Relaxed structures: GeC3

Films of GeC3 with (100) faces were cut to different thicknesses. Each has the bulk's composition, and bare surfaces. Indices refer to the conventional cell of the ordered crystal (Imm2). The in-plane lattice was held at the bulk's, and all atoms relaxed.

GeC3 (Imm2), relaxed in PBEsol (GPAW):
{"group": "Imm2", "cell": {"a": 2.83, "b": 9.67, "c": 5.048}, "sites": [["C", "4d", 0, 0.0812, 0.6996], ["C", "4d", 0, 0.3665, 0.3411], ["C", "4d", 0, 0.4192, 0.6255], ["Ge", "4d", 0, 0.1592, 0.3338]]}

The (100) surface of GeC3 (Imm2), 4.2 Å film, relaxed in PBEsol (GPAW):
24
Lattice="9.6701 0 0 0 5.0478 0 0 0 15.8302" pbc="T T F"
Ge 4.539 4.17 6.332
Ge 7.548 4.17 6.332
C 0.53 0.589 6.632
C 1.887 0.589 6.632
C 5.364 0.893 6.743
C 6.724 0.893 6.743
C 2.669 4.459 7.03
C 9.419 4.459 7.03
C 4.754 1.678 7.915
C 7.333 1.678 7.915
Ge 2.786 1.774 7.915
Ge 9.301 1.774 7.915
C 5.313 3.103 7.915
C 6.774 3.103 7.915
C 0.467 3.51 7.915
C 1.95 3.51 7.915
C 2.669 4.459 8.8
C 9.419 4.459 8.8
C 5.364 0.893 9.087
C 6.724 0.893 9.087
C 0.53 0.589 9.198
C 1.887 0.589 9.198
Ge 4.539 4.17 9.498
Ge 7.548 4.17 9.498

The (100) surface of GeC3 (Imm2), 5.7 Å film, relaxed in PBEsol (GPAW):
32
Lattice="9.6701 0 0 0 5.0478 0 0 0 17.2454" pbc="T T F"
Ge 4.508 4.209 6.291
Ge 7.579 4.209 6.291
C 0.511 0.543 6.571
C 1.907 0.543 6.571
C 5.366 0.86 6.859
C 6.722 0.86 6.859
C 2.653 4.42 6.861
C 9.435 4.42 6.861
C 5.296 3.141 7.846
C 6.792 3.141 7.846
Ge 2.765 1.728 7.867
C 4.752 1.711 7.936
C 7.336 1.711 7.936
Ge 9.323 1.728 7.867
C 0.426 3.579 7.898
C 1.991 3.579 7.898
C 5.261 1.056 9.347
C 6.826 1.056 9.347
C 2.5 4.235 9.31
C 9.587 4.235 9.31
C 0.461 0.617 9.399
C 1.957 0.617 9.399
Ge 4.488 4.252 9.378
Ge 7.6 4.252 9.378
C 4.6 1.896 10.384
C 7.488 1.896 10.384
C 0.531 3.384 10.386
C 1.887 3.384 10.386
C 5.346 3.067 10.674
C 6.742 3.067 10.674
Ge 2.744 1.685 10.954
Ge 9.344 1.685 10.954

The (100) surface of GeC3 (Imm2), 7.1 Å film, relaxed in PBEsol (GPAW):
40
Lattice="9.6701 0 0 0 5.0478 0 0 0 18.6605" pbc="T T F"
Ge 4.505 4.191 6.297
Ge 7.583 4.191 6.297
C 0.512 0.524 6.544
C 1.905 0.524 6.544
C 5.37 0.838 6.898
C 6.717 0.838 6.898
C 2.65 4.417 6.906
C 9.438 4.417 6.906
Ge 2.765 1.732 7.805
Ge 9.323 1.732 7.805
C 5.305 3.114 7.852
C 6.782 3.114 7.852
C 4.752 1.701 7.989
C 7.335 1.701 7.989
C 0.429 3.599 7.971
C 1.988 3.599 7.971
C 0.448 0.688 9.33
C 1.97 0.688 9.33
C 5.249 1.048 9.33
C 6.839 1.048 9.33
Ge 4.512 4.243 9.33
Ge 7.576 4.243 9.33
C 2.502 4.267 9.33
C 9.585 4.267 9.33
C 4.752 1.701 10.672
C 7.335 1.701 10.672
C 0.429 3.599 10.689
C 1.988 3.599 10.689
C 5.305 3.114 10.808
C 6.782 3.114 10.808
Ge 2.765 1.732 10.856
Ge 9.323 1.732 10.856
C 5.37 0.838 11.762
C 6.717 0.838 11.762
C 2.65 4.417 11.754
C 9.438 4.417 11.754
C 0.512 0.524 12.117
C 1.905 0.524 12.117
Ge 4.505 4.191 12.363
Ge 7.583 4.191 12.363
